Relaxed structures: In2PSb

In In2PSb, a fraction x of the P atoms was replaced by As. Every composition used one cell of 8 atoms with 2 of these sites, and the atoms and the lattice relaxed.

In2PSb (I-42d), relaxed in r2SCAN (VASP):
{"group": "I-42d", "cell": {"a": 6.236, "c": 12.379}, "sites": [["In", "8d", 0.2165, 0.75, 0.625], ["P", "4b", 0, 0, 0.5], ["Sb", "4a", 0, 0, 0]]}

In2PSb (I-42d), relaxed in PBEsol (VASP):
{"group": "I-42d", "cell": {"a": 6.207, "c": 12.305}, "sites": [["In", "8d", 0.2161, 0.75, 0.625], ["P", "4b", 0, 0, 0.5], ["Sb", "4a", 0, 0, 0]]}

In2PSb (I-42d), relaxed in LDA (GPAW):
{"group": "I-42d", "cell": {"a": 6.125, "c": 12.157}, "sites": [["In", "8d", 0.217, 0.75, 0.625], ["P", "4b", 0, 0, 0.5], ["Sb", "4a", 0, 0, 0]]}

In2PSb (I-42d), relaxed in GAM (VASP):
{"group": "I-42d", "cell": {"a": 6.359, "c": 12.588}, "sites": [["In", "8d", 0.2131, 0.75, 0.625], ["P", "4b", 0, 0, 0.5], ["Sb", "4a", 0, 0, 0]]}

In2PSb (I-42d), relaxed in CAM-B3LYP (VASP):
{"group": "I-42d", "cell": {"a": 6.212, "c": 12.348}, "sites": [["In", "8d", 0.2186, 0.75, 0.625], ["P", "4b", 0, 0, 0.5], ["Sb", "4a", 0, 0, 0]]}

In4AsPSb2 (I-4), relaxed in r2SCAN (VASP):
{"group": "I-4", "cell": {"a": 6.286, "c": 12.507}, "sites": [["As", "2d", 0, 0.5, 0.75], ["In", "8g", 0.2219, 0.7557, 0.6229], ["P", "2b", 0, 0, 0.5], ["Sb", "2a", 0, 0, 0], ["Sb", "2c", 0, 0.5, 0.25]]}

In4AsPSb2 (I-4), relaxed in PBEsol (VASP):
{"group": "I-4", "cell": {"a": 6.259, "c": 12.438}, "sites": [["As", "2d", 0, 0.5, 0.75], ["In", "8g", 0.2218, 0.756, 0.6228], ["P", "2b", 0, 0, 0.5], ["Sb", "2a", 0, 0, 0], ["Sb", "2c", 0, 0.5, 0.25]]}

In4AsPSb2 (I-4), relaxed in LDA (GPAW):
{"group": "I-4", "cell": {"a": 6.175, "c": 12.28}, "sites": [["As", "2d", 0, 0.5, 0.75], ["In", "8g", 0.2224, 0.7557, 0.6229], ["P", "2b", 0, 0, 0.5], ["Sb", "2a", 0, 0, 0], ["Sb", "2c", 0, 0.5, 0.25]]}

In4AsPSb2 (I-4), relaxed in GAM (VASP):
{"group": "I-4", "cell": {"a": 6.441, "c": 12.798}, "sites": [["As", "2d", 0, 0.5, 0.75], ["In", "8g", 0.2205, 0.7585, 0.622], ["P", "2b", 0, 0, 0.5], ["Sb", "2a", 0, 0, 0], ["Sb", "2c", 0, 0.5, 0.25]]}

In4AsPSb2 (I-4), relaxed in CAM-B3LYP (VASP):
{"group": "I-4", "cell": {"a": 6.26, "c": 12.468}, "sites": [["As", "2d", 0, 0.5, 0.75], ["In", "8g", 0.2236, 0.7554, 0.623], ["P", "2b", 0, 0, 0.5], ["Sb", "2a", 0, 0, 0], ["Sb", "2c", 0, 0.5, 0.25]]}

In2AsSb (I-42d), relaxed in r2SCAN (VASP):
{"group": "I-42d", "cell": {"a": 6.34, "c": 12.63}, "sites": [["As", "4b", 0, 0, 0.5], ["In", "8d", 0.2274, 0.75, 0.625], ["Sb", "4a", 0, 0, 0]]}

In2AsSb (I-42d), relaxed in GAM (VASP):
{"group": "I-42d", "cell": {"a": 6.526, "c": 13.002}, "sites": [["As", "4b", 0, 0, 0.5], ["In", "8d", 0.2285, 0.75, 0.625], ["Sb", "4a", 0, 0, 0]]}

In2AsSb (I-42d), relaxed in HSE06 (VASP):
{"group": "I-42d", "cell": {"a": 6.325, "c": 12.627}, "sites": [["As", "4b", 0, 0, 0.5], ["In", "8d", 0.2277, 0.75, 0.625], ["Sb", "4a", 0, 0, 0]]}

In2AsSb (I-42d), relaxed in CAM-B3LYP (VASP):
{"group": "I-42d", "cell": {"a": 6.308, "c": 12.593}, "sites": [["As", "4b", 0, 0, 0.5], ["In", "8d", 0.2287, 0.75, 0.625], ["Sb", "4a", 0, 0, 0]]}

In2AsSb (I-42d), relaxed in LDA (SIESTA):
{"group": "I-42d", "cell": {"a": 6.274, "c": 12.501}, "sites": [["As", "4b", 0, 0, 0.5], ["In", "8d", 0.2283, 0.75, 0.625], ["Sb", "4a", 0, 0, 0]]}
